Relaxed structures: LaIn2Sn

In LaIn2Sn, one La atom in 8 was replaced by Sr or Ba. All runs used one cell of 32 atoms, in which the atoms and the lattice relaxed.

LaIn2Sn (P4/mmm), relaxed in r2SCAN+SOC:
{"group": "P4/mmm", "cell": {"a": 4.702, "c": 4.936}, "sites": [["In", "2e", 0, 0.5, 0.5], ["La", "1a", 0, 0, 0], ["Sn", "1c", 0.5, 0.5, 0]]}

LaIn2Sn (P4/mmm), relaxed in HSEsol:
{"group": "P4/mmm", "cell": {"a": 4.631, "c": 4.893}, "sites": [["In", "2e", 0, 0.5, 0.5], ["La", "1a", 0, 0, 0], ["Sn", "1c", 0.5, 0.5, 0]]}

Sr substituting for La in LaIn2Sn (P4/mmm), 1 in 8, relaxed in r2SCAN:
{"group": "I4/mmm", "cell": {"a": 13.351, "c": 9.844}, "sites": [["In", "16k", 0.125, 0.375, 0.25], ["In", "16m", 0.1251, 0.1251, 0.2501], ["La", "2b", 0, 0, 0.5], ["La", "4c", 0, 0.5, 0], ["La", "8h", 0.2498, 0.2498, 0], ["Sn", "8i", 0, 0.2505, 0], ["Sn", "8j", 0, 0.2502, 0.5], ["Sr", "2a", 0, 0, 0]]}

Sr substituting for La in LaIn2Sn (P4/mmm), 1 in 8, relaxed in PBEsol:
{"group": "I4/mmm", "cell": {"a": 13.15, "c": 9.73}, "sites": [["In", "16k", 0.125, 0.375, 0.25], ["In", "16m", 0.1252, 0.1252, 0.2501], ["La", "2b", 0, 0, 0.5], ["La", "4c", 0, 0.5, 0], ["La", "8h", 0.2499, 0.2499, 0], ["Sn", "8i", 0, 0.2504, 0], ["Sn", "8j", 0, 0.2501, 0.5], ["Sr", "2a", 0, 0, 0]]}

Sr substituting for La in LaIn2Sn (P4/mmm), 1 in 8, relaxed in r2SCAN+SOC:
{"group": "I4/mmm", "cell": {"a": 13.343, "c": 9.843}, "sites": [["In", "16k", 0.125, 0.375, 0.25], ["In", "16m", 0.1251, 0.1251, 0.2501], ["La", "2b", 0, 0, 0.5], ["La", "4c", 0, 0.5, 0], ["La", "8h", 0.2498, 0.2498, 0], ["Sn", "8i", 0, 0.2505, 0], ["Sn", "8j", 0, 0.2502, 0.5], ["Sr", "2a", 0, 0, 0]]}

Sr substituting for La in LaIn2Sn (P4/mmm), 1 in 8, relaxed in HSE06:
{"group": "I4/mmm", "cell": {"a": 13.312, "c": 9.862}, "sites": [["In", "16k", 0.125, 0.375, 0.25], ["In", "16m", 0.1252, 0.1252, 0.2502], ["La", "2b", 0, 0, 0.5], ["La", "4c", 0, 0.5, 0], ["La", "8h", 0.2497, 0.2497, 0], ["Sn", "8i", 0, 0.2504, 0], ["Sn", "8j", 0, 0.2502, 0.5], ["Sr", "2a", 0, 0, 0]]}

Sr substituting for La in LaIn2Sn (P4/mmm), 1 in 8, relaxed in HSEsol:
{"group": "I4/mmm", "cell": {"a": 13.149, "c": 9.744}, "sites": [["In", "16k", 0.125, 0.375, 0.25], ["In", "16m", 0.1251, 0.1251, 0.2498], ["La", "2b", 0, 0, 0.5], ["La", "4c", 0, 0.5, 0], ["La", "8h", 0.2499, 0.2499, 0], ["Sn", "8i", 0, 0.2501, 0], ["Sn", "8j", 0, 0.2501, 0.5], ["Sr", "2a", 0, 0, 0]]}

Ba substituting for La in LaIn2Sn (P4/mmm), 1 in 8, relaxed in r2SCAN:
{"group": "I4/mmm", "cell": {"a": 13.404, "c": 9.873}, "sites": [["Ba", "2a", 0, 0, 0], ["In", "16k", 0.1247, 0.3753, 0.25], ["In", "16m", 0.1264, 0.1264, 0.2541], ["La", "2b", 0, 0, 0.5], ["La", "4c", 0, 0.5, 0], ["La", "8h", 0.2486, 0.2486, 0], ["Sn", "8i", 0, 0.2543, 0], ["Sn", "8j", 0, 0.25, 0.5]]}

Ba substituting for La in LaIn2Sn (P4/mmm), 1 in 8, relaxed in PBEsol:
{"group": "I4/mmm", "cell": {"a": 13.199, "c": 9.751}, "sites": [["Ba", "2a", 0, 0, 0], ["In", "16k", 0.1248, 0.3752, 0.25], ["In", "16m", 0.1263, 0.1263, 0.2531], ["La", "2b", 0, 0, 0.5], ["La", "4c", 0, 0.5, 0], ["La", "8h", 0.2491, 0.2491, 0], ["Sn", "8i", 0, 0.2535, 0], ["Sn", "8j", 0, 0.2502, 0.5]]}

Ba substituting for La in LaIn2Sn (P4/mmm), 1 in 8, relaxed in r2SCAN+SOC:
{"group": "I4/mmm", "cell": {"a": 13.397, "c": 9.871}, "sites": [["Ba", "2a", 0, 0, 0], ["In", "16k", 0.1247, 0.3753, 0.25], ["In", "16m", 0.1264, 0.1264, 0.254], ["La", "2b", 0, 0, 0.5], ["La", "4c", 0, 0.5, 0], ["La", "8h", 0.2487, 0.2487, 0], ["Sn", "8i", 0, 0.2543, 0], ["Sn", "8j", 0, 0.25, 0.5]]}

Ba substituting for La in LaIn2Sn (P4/mmm), 1 in 8, relaxed in HSE06:
{"group": "I4/mmm", "cell": {"a": 13.364, "c": 9.881}, "sites": [["Ba", "2a", 0, 0, 0], ["In", "16k", 0.1247, 0.3753, 0.25], ["In", "16m", 0.1262, 0.1262, 0.2536], ["La", "2b", 0, 0, 0.5], ["La", "4c", 0, 0.5, 0], ["La", "8h", 0.2488, 0.2488, 0], ["Sn", "8i", 0, 0.2538, 0], ["Sn", "8j", 0, 0.2501, 0.5]]}

Ba substituting for La in LaIn2Sn (P4/mmm), 1 in 8, relaxed in HSEsol:
{"group": "I4/mmm", "cell": {"a": 13.2, "c": 9.763}, "sites": [["Ba", "2a", 0, 0, 0], ["In", "16k", 0.1248, 0.3752, 0.25], ["In", "16m", 0.1262, 0.1262, 0.2531], ["La", "2b", 0, 0, 0.5], ["La", "4c", 0, 0.5, 0], ["La", "8h", 0.249, 0.249, 0], ["Sn", "8i", 0, 0.2535, 0], ["Sn", "8j", 0, 0.2501, 0.5]]}
